Relaxed structures: Cd3ZnSn2O8

One point defect at a time was put into Cd3ZnSn2O8: Sn vacancy (site 2 of 2); Zn-on-Sn antisite (site 2 of 2). The perfect cell has 28 atoms. Its lattice was held, and the atoms relaxed.

A neutral Sn vacancy (site 2 of 2) in Cd3ZnSn2O8 (Pm), 28-atom cell, spin-polarized, relaxed in r2SCAN:
27
Lattice="-5.4542 3.1631 0.0207 5.4542 3.1631 -0.0207 0.0375 -3.1631 -9.9518" pbc="T T T"
Sn 0.016 0 -9.864
Sn 0.008 3.163 -9.877
O 1.341 -1.586 -9.489
O 1.341 1.586 -9.489
Zn 3.116 1.541 -8.24
Zn -2.338 1.622 -8.22
O -0.758 0 -7.97
O -0.76 3.163 -7.982
O -3.359 0 -7.368
O 2.174 0 -7.095
Cd 0.388 -1.572 -6.711
Cd 0.388 1.572 -6.711
O 4.127 1.49 -5.355
O -1.328 1.673 -5.334
Sn 2.763 0 -5.058
O 1.397 1.482 -4.726
O -4.057 1.681 -4.705
Cd -0.3 1.612 -3.328
Cd -0.3 4.715 -3.328
O -2.054 3.163 -3.025
O 3.585 3.163 -2.801
O 0.63 0 -1.868
O 0.69 3.163 -1.855
Cd -3.085 1.61 -1.699
Cd 2.369 1.553 -1.72
O -1.375 1.584 -0.214
O -1.375 4.742 -0.214

A neutral Sn vacancy (site 2 of 2) in Cd3ZnSn2O8 (Pm), 28-atom cell, spin-polarized, relaxed in PBEsol:
27
Lattice="-5.4492 3.1637 0.0069 5.4492 3.1637 -0.0069 0.0125 -3.1637 -9.9033" pbc="T T T"
Sn -0.027 0 -9.824
Sn -0.016 3.164 -9.829
O 1.311 -1.568 -9.5
O 1.311 1.568 -9.5
Zn -2.39 1.581 -8.186
Zn 3.059 1.582 -8.193
O -0.744 0 -7.884
O -0.739 3.164 -7.908
O -3.359 0 -7.377
O 2.189 0 -7.09
Cd 0.391 -1.602 -6.672
Cd 0.391 1.602 -6.672
O 4.13 1.486 -5.294
O -1.319 1.677 -5.287
Sn 2.757 0 -5.034
O 1.364 1.46 -4.704
O -4.085 1.704 -4.697
Cd -0.331 1.574 -3.32
Cd -0.331 4.754 -3.32
O -2.062 3.164 -2.997
O 3.595 3.164 -2.699
O 0.675 0 -1.875
O 0.637 3.164 -1.896
Cd -3.082 1.576 -1.725
Cd 2.367 1.587 -1.732
O -1.405 1.584 -0.162
O -1.405 4.743 -0.162

A neutral Zn-on-Sn antisite (site 2 of 2) in Cd3ZnSn2O8 (Pm), 28-atom cell, spin-polarized, relaxed in r2SCAN:
28
Lattice="-5.4542 3.1631 0.0207 5.4542 3.1631 -0.0207 0.0375 -3.1631 -9.9518" pbc="T T T"
Sn 0.035 0 -9.887
Sn 0.034 3.163 -9.887
O 1.341 -1.588 -9.361
O 1.341 1.588 -9.361
O -0.92 0 -8.059
Zn -2.416 1.565 -8.101
Zn 3.038 1.599 -8.122
O -0.916 3.163 -8.046
O 2.059 0 -6.996
O -3.372 0 -6.942
Cd 0.343 -1.59 -6.769
Cd 0.343 1.59 -6.769
O -1.403 1.57 -5.389
O 4.051 1.593 -5.41
Zn -2.687 0 -5.023
Sn 2.763 0 -5.045
O 1.459 1.588 -4.667
O -3.995 1.575 -4.647
Cd -0.282 1.571 -3.267
Cd -0.282 4.755 -3.267
O 3.486 3.163 -3.155
O -1.95 3.163 -3.091
O 0.792 0 -1.844
Cd -3.005 1.57 -1.764
Cd 2.449 1.593 -1.785
O 0.792 3.163 -1.837
O -1.269 1.578 -0.394
O -1.269 4.748 -0.394

A neutral Zn-on-Sn antisite (site 2 of 2) in Cd3ZnSn2O8 (Pm), 28-atom cell, spin-polarized, relaxed in PBEsol:
28
Lattice="-5.4492 3.1637 0.0069 5.4492 3.1637 -0.0069 0.0125 -3.1637 -9.9033" pbc="T T T"
Sn 0 0 -9.831
Sn -0.001 3.164 -9.83
O 1.326 -1.587 -9.376
O 1.326 1.587 -9.376
Zn -2.411 1.561 -8.118
Zn 3.038 1.602 -8.125
O -0.87 0 -7.962
O -0.863 3.164 -7.951
O -3.338 0 -6.968
O 2.093 0 -7.013
Cd 0.35 -1.594 -6.721
Cd 0.35 1.594 -6.721
O -1.391 1.57 -5.333
O 4.058 1.594 -5.34
Zn -2.688 0 -5.015
Sn 2.758 0 -5.024
O -4.012 1.577 -4.672
O 1.437 1.586 -4.679
Cd -0.3 1.567 -3.281
Cd -0.3 4.76 -3.281
O 3.445 3.164 -3.101
O -1.988 3.164 -3.049
O 0.733 0 -1.86
O 0.73 3.164 -1.855
Cd -3.027 1.568 -1.75
Cd 2.422 1.596 -1.757
O -1.346 1.579 -0.28
O -1.346 4.749 -0.28
